Computed properties of SnIn4Se7 (P-3m1)

SnIn4Se7 was modelled from SnSb4Se7 (P-3m1) by replacing Sb by In.

How was it computed?
Structure relaxed by rev-vdW-DF2 in the program VASP. Relaxed separately: r2SCAN+rVV10 (VASP), LDA (GPAW) and BEEF-vdW (VASP).

Computing times, on virtual CPUs of a shared Intel Xeon server
Method | k-points | One run
rev-vdW-DF2 (VASP) | 8×8×1 | not given
LDA (GPAW) | 8×8×1 | 2.1 min on 2 CPUs
BEEF-vdW (VASP) | 8×8×1 | not given
r2SCAN+rVV10 (VASP) | 8×8×1 | not given
HSE06 (VASP) | 8×8×1 | not given
One run is the wall time to compute the 12-atom cell from scratch, at fixed geometry with those k-points, plus any analysis of its bands, orbitals and charges, which differs between methods. HSE06 (VASP) takes its exact exchange from every second k-point along each axis.

BEEF-vdW is a GGA with nonlocal correlation for dispersion forces, fitted with surface chemistry in mind.

Where are the atoms?
Trigonal, P-3m1 (No. 164), with a = 4.037 Å, c = 21.974 Å
Se 1b (0, 0, 1/2), 2c (0, 0, 0.2281), 2d (2/3, 1/3, 0.3547), 2d (2/3, 1/3, 0.0828)
Sn 1a (0, 0, 0)
In 2d (1/3, 2/3, 0.1677), 2d (1/3, 2/3, 0.4159)

In has 6 Se at 2.68 to 2.99 Å; Sn has 6 Se at 2.96 Å.

What does the calculation predict?
Property | rev-vdW-DF2 | r2SCAN+rVV10 | LDA | BEEF-vdW
Formation energy (eV/atom) | −0.478 | −0.615 | −0.475 | −0.472
Volume per atom (Å³) | 25.84 | 25.74 | 24.02 | 28.31
Bulk modulus (GPa) | 38 | 39 | n/a | n/a
Shear modulus (GPa) | 18 | 18 | n/a | n/a
Highest TO phonon at Γ (cm⁻¹) | n/a | 203 | n/a | n/a

It has no band gap in rev-vdW-DF2.

What is known of its stability?
At 0 K, rev-vdW-DF2 in the program Quantum ESPRESSO finds it unstable, with imaginary vibration at the zone centre (down to 53i cm⁻¹).